Computed properties of MgCdZnS3 (P63mc)

This crystal was derived from MgCdZnTe3 (P63mc; itself made from CdTe by substitution) by replacing Te by S.

The geometry is from r2SCAN (our DFT code, 500 eV cutoff) under symmetry constraints. Single-point runs followed with the hybrid HSE06 (our DFT code).

Computing times, on virtual CPUs of a shared AMD EPYC server
Method | k-points | One run
r2SCAN (our DFT code) | 7×7×1 | 30 s on 1 CPU
r2SCAN+rVV10 (our DFT code) | 7×7×1 | 24 s on 1 CPU
r2SCAN-L (VASP) | 7×7×1 | not given
N12-SX (VASP) | 4×4×1 | not given
HSE06 (our DFT code) | 4×4×1 | 68 s on 1 CPU
One run is the wall time to compute the 12-atom cell from scratch, at fixed geometry with those k-points, plus any analysis of its bands, orbitals and charges, which differs between methods.

The formation energy's elemental references include the S8 molecule. For the thermal conductivity, force constants were fitted to randomly displaced supercells, with k-meshes of their own, for the phonons' Boltzmann equation with three-phonon, four-phonon and isotope scattering. The crystal is perfect, ordered and at its 0 K volume, and conduction and scattering by electrons are left out. With r2SCAN or PBEsol, half of about 90 measured crystals came within a fifth and nine in ten within a factor of 2, not counting the softest and most anharmonic, for which no value is given. A random alloy can conduct several times less than an ordered one, and tens of times less if its masses differ widely. A learned potential lacks long-range dipole forces, and is typically 10 to 25% from DFT.

data_MgCdZnS3
_symmetry_space_group_name_H-M 'P63mc'
_symmetry_Int_Tables_number 186
_cell_length_a 3.987
_cell_length_b 3.987
_cell_length_c 19.625
_cell_angle_alpha 90
_cell_angle_beta 90
_cell_angle_gamma 120
loop_
_atom_site_label
_atom_site_fract_x
_atom_site_fract_y
_atom_site_fract_z
Mg1 0.6667 0.3333 0.1701
Zn1 0.3333 0.6667 0.331
Cd1 0.6667 0.3333 0.4997
S1 0.3333 0.6667 0.129
S2 0.6667 0.3333 0.2953
S3 0.3333 0.6667 0.4499

At 0 K, r2SCAN finds no imaginary vibration at the zone centre.

Property | Method and value
Band gap (eV) | r2SCAN gives 2.30, HSE06 gives 2.89
Formation energy (eV/atom) | r2SCAN gives −1.138
Volume per atom (Å³) | r2SCAN gives 22.51
Mean lattice thermal conductivity at 300 K (W/(m K)) | r2SCAN gives 8.96

In r2SCAN the gap is direct; the valence edge is mainly S p; the conduction edge is mainly Zn s, S s and Cd s.